Relaxed structures: Pt2Ag5

Films of Pt2Ag5 were cut with (001) or (100) faces. Each has the bulk's composition, and bare surfaces. Indices refer to the conventional cell of the ordered crystal (C2/m). On the cubic axes of the simpler crystal in which Ag and Pt aren't told apart, (001) is of the type {210} and (100) is of the type {310}. The in-plane lattice was held at the bulk's, and all atoms relaxed.

Pt2Ag5 (C2/m), relaxed in PBEsol (VASP):
{"group": "C2/m", "cell": {"a": 9.018, "b": 4.019, "c": 6.247, "beta": 97.07}, "sites": [["Ag", "2a", 0, 0, 0], ["Ag", "4i", 0.0694, 0.5, 0.7164], ["Ag", "4i", 0.1456, 0, 0.429], ["Pt", "4i", 0.2169, 0.5, 0.1373]]}

The (001) surface of Pt2Ag5 (C2/m), 12.4 Å film, relaxed in r2SCAN (VASP):
14
Lattice="4.0731 0 0 -2.0366 4.5668 0 0 0 24.537" pbc="T T F"
Ag 0 1.899 6.59
Ag 2.037 0.016 7.343
Pt 2.037 2.725 8.278
Ag 0 0.807 9.154
Pt 0 3.495 9.996
Ag 2.037 1.662 10.91
Ag 2.037 4.372 11.827
Ag 0 2.593 12.71
Ag 2.037 0.737 13.627
Pt 2.037 3.47 14.541
Ag 0 1.591 15.383
Pt 0 4.241 16.259
Ag 2.037 2.382 17.194
Ag 0 0.499 17.947

The (001) surface of Pt2Ag5 (C2/m), 12.4 Å film, relaxed in PBEsol (VASP):
14
Lattice="4.0193 0 0 -2.0096 4.5087 0 0 0 24.537" pbc="T T F"
Ag 0 1.832 6.625
Ag 0 4.489 7.385
Pt 2.01 2.662 8.305
Ag 0 0.782 9.177
Pt 0 3.445 10.02
Ag 2.01 1.637 10.923
Ag 2.01 4.321 11.832
Ag 0 2.555 12.705
Ag 2.01 0.73 13.614
Pt 2.01 3.431 14.517
Ag 0 1.586 15.36
Pt 0 4.215 16.232
Ag 2.01 2.388 17.152
Ag 0 0.535 17.912

The (100) surface of Pt2Ag5 (C2/m), 8.9 Å film, relaxed in r2SCAN (VASP):
14
Lattice="4.0731 0 0 0 6.2992 0 0 0 21.3498" pbc="T T F"
Pt 0 5.031 6.715
Ag 2.037 3.229 7.085
Ag 0 1.335 7.674
Ag 2.037 5.787 8.408
Ag 0 3.831 9.118
Ag 2.037 1.964 9.697
Pt 0 0.058 10.34
Pt 2.037 4.527 11.01
Ag 0 2.622 11.653
Ag 2.037 0.754 12.232
Ag 0 5.097 12.942
Ag 2.037 3.251 13.676
Ag 0 1.357 14.265
Pt 2.037 5.854 14.635

The (100) surface of Pt2Ag5 (C2/m), 8.9 Å film, relaxed in PBEsol (VASP):
14
Lattice="4.0193 0 0 0 6.2471 0 0 0 21.3498" pbc="T T F"
Pt 0 5.004 6.749
Ag 2.01 3.209 7.137
Ag 0 1.33 7.715
Ag 2.01 5.742 8.436
Ag 0 3.804 9.13
Ag 2.01 1.951 9.707
Pt 0 0.059 10.343
Pt 2.01 4.488 11.007
Ag 0 2.596 11.642
Ag 2.01 0.744 12.22
Ag 0 5.052 12.914
Ag 2.01 3.218 13.635
Ag 0 1.338 14.213
Pt 2.01 5.79 14.601
